Crystal record: CoCu3 (I4/mmm)

CoCu3 was derived from NiCu3 (I4/mmm; itself made from Cu by substitution) by replacing Ni by Co.

VASP relaxed the cell in PBEsol, with PBE PAW potentials (Co, Cu), a 500 eV cutoff, Gaussian smearing of 0.1 eV. A copy was also relaxed with the machine-learned potential PET-OMat-S.

Computing times, on virtual CPUs of a shared server
Method | k-points | One run
PBEsol (VASP) | 15×15×15 | 5 min on 1 CPU
PET-OMat-S | n/a | under 1 s on 1 CPU
One run is the wall time to compute the 4-atom cell from scratch, at fixed geometry with those k-points, plus any analysis of its bands, orbitals and charges, which differs between methods.

The plasma energy is the unscreened one, from the bands' slopes on the Fermi surface, which was sampled on a fine grid of its own, and not on the k-mesh. It is not the plasmon's energy, which is shifted by transitions between bands. Among metals that have been measured, Drude fits to optical data mostly come within 10% of such values for simple and noble metals. They are up to about 40% lower for transition metals and their compounds, and lower still for strongly correlated ones. The mean over directions is a root mean square. Bulk CoCu3 was computed with parallel spins. At its relaxed geometry under PBEsol, the lower of two antiparallel starts ends within 15 meV per magnetic atom, so the true order is left open.

{"space_group": "I4/mmm (No. 139)", "abc_angstrom": [3.577, 3.577, 6.955], "angles": [90, 90, 90], "sites": [["Co", "2a", 0, 0, 0], ["Cu", "2b", 0, 0, 0.5], ["Cu", "4d", 0, 0.5, 0.25]]}

At 0 K, PET-OMat-S finds no imaginary vibration in a supercell of 32 atoms. In PBEsol it is unstable against its elements.

Method | Formation energy (eV/atom) | Spin moment per atom (μB) | Volume per atom (Å³) | Drude plasma energy (mean over directions), in eV
PBEsol | 0.176 | 0.34 | 11.12 | 5.42
PET-OMat-S | 0.167 | n/a | 11.60 | n/a

It has no band gap in PBEsol, and the states at the Fermi level are mainly Co d and Cu d.